Relaxed structures: FePtNi6

One point defect at a time was put into FePtNi6: Pt vacancy; Ni-on-Pt antisite. The perfect cell has 32 atoms. Its lattice was held, and the atoms relaxed.

FePtNi6 (Fm-3m), spin-polarized, relaxed in r2SCAN:
{"group": "Fm-3m", "cell": {"a": 7.15}, "sites": [["Fe", "4a", 0, 0, 0], ["Ni", "24d", 0, 0.25, 0.25], ["Pt", "4b", 0, 0, 0.5]]}

A neutral Pt vacancy in FePtNi6 (Fm-3m), 32-atom cell, spin-polarized, relaxed in r2SCAN:
{"group": "Pm-3m", "cell": {"a": 7.15}, "sites": [["Fe", "1a", 0, 0, 0], ["Fe", "3c", 0, 0.5, 0.5], ["Ni", "12i", 0, 0.2513, 0.2513], ["Ni", "12j", 0.2544, 0.2544, 0.5], ["Pt", "3d", 0, 0, 0.5]]}

A neutral Pt vacancy in FePtNi6 (Fm-3m), 32-atom cell, spin-polarized, relaxed in PBEsol:
{"group": "Pm-3m", "cell": {"a": 7.103}, "sites": [["Fe", "1a", 0, 0, 0], ["Fe", "3c", 0, 0.5, 0.5], ["Ni", "12i", 0, 0.2517, 0.2517], ["Ni", "12j", 0.2555, 0.2555, 0.5], ["Pt", "3d", 0, 0, 0.5]]}

A neutral Ni-on-Pt antisite in FePtNi6 (Fm-3m), 32-atom cell, spin-polarized, relaxed in r2SCAN:
{"group": "Pm-3m", "cell": {"a": 7.15}, "sites": [["Fe", "1a", 0, 0, 0], ["Fe", "3c", 0, 0.5, 0.5], ["Ni", "1b", 0.5, 0.5, 0.5], ["Ni", "12i", 0, 0.2509, 0.2509], ["Ni", "12j", 0.254, 0.254, 0.5], ["Pt", "3d", 0, 0, 0.5]]}

A neutral Ni-on-Pt antisite in FePtNi6 (Fm-3m), 32-atom cell, spin-polarized, relaxed in PBEsol:
{"group": "Pm-3m", "cell": {"a": 7.103}, "sites": [["Fe", "1a", 0, 0, 0], ["Fe", "3c", 0, 0.5, 0.5], ["Ni", "1b", 0.5, 0.5, 0.5], ["Ni", "12i", 0, 0.251, 0.251], ["Ni", "12j", 0.254, 0.254, 0.5], ["Pt", "3d", 0, 0, 0.5]]}
